Tetragonal Sc3HfCu2 from first principles

The starting structure is a calculated one from the Open Quantum Materials Database.

Our DFT code relaxed the cell in PBEsol, with our DFT code's soft PAW datasets, plane waves to 420 eV, Gaussian smearing of 0.1 eV. That geometry also served for the hybrid HSE06 (our DFT code) and MGGAC (VASP). A copy was also relaxed with the machine-learned potential SevenNet-l3i5.

Computing times, on virtual CPUs of a shared AMD EPYC server
Method | k-points | One run
PBEsol (our DFT code) | 12×12×4 | 69 s on 2 CPUs
MGGAC (VASP) | 12×12×4 | not given
r2SCAN (our DFT code) | 12×12×4 | 91 s on 6 CPUs
HSE06 (our DFT code) | 11×11×4 | 4.6 min on 12 CPUs
SevenNet-l3i5 | n/a | under 1 s on 1 CPU
One run is the wall time to compute the 6-atom cell from scratch, at fixed geometry with those k-points, plus any analysis of its bands, orbitals and charges, which differs between methods.

HSE06 tends to make a metal's bands too wide and its moments too large, so a GGA is often nearer to measurement. MGGAC is a meta-GGA whose exchange comes from a model hole and depends on the kinetic energy density alone. The density of states is a broadened average over interpolated bands, and can be 20% or more from the value at the Fermi level itself. The spins were started parallel, and another order may lie lower.

The crystal is tetragonal (P4mm). Its primitive cell in fractional coordinates:
a, b, c = 3.165, 3.165, 11.216 Å; α, β, γ = 90°, 90°, 90°
Sc 0 0 0.9997
Sc 0 0 0.2949
Sc 0.5 0.5 0.5103
Cu 0 0 0.6602
Cu 0.5 0.5 0.1512
Hf 0.5 0.5 0.8062

Property | Method and value
Formation energy (eV/atom) | PBEsol gives −0.112, SevenNet-l3i5 gives −0.175
Spin moment per atom (μB) | PBEsol gives 0.20, HSE06 gives 0.21, MGGAC gives 0.23
Volume per atom (Å³) | PBEsol gives 18.73, SevenNet-l3i5 gives 19.24
Bulk modulus (GPa) | PBEsol gives 85, SevenNet-l3i5 gives 69
Density of states at E_F (states/eV per atom) | PBEsol gives 1.31, HSE06 gives 0.74, MGGAC gives 1.02
Shear modulus (GPa) | PBEsol gives 39, SevenNet-l3i5 gives 27
Debye temperature from elasticity (K) | PBEsol gives 306, SevenNet-l3i5 gives 256
Highest phonon at Γ (cm⁻¹) | PBEsol gives 204, SevenNet-l3i5 gives 205

It has no band gap in PBEsol. It has none in HSE06 either.

At 0 K, PBEsol finds no imaginary vibration at the zone centre.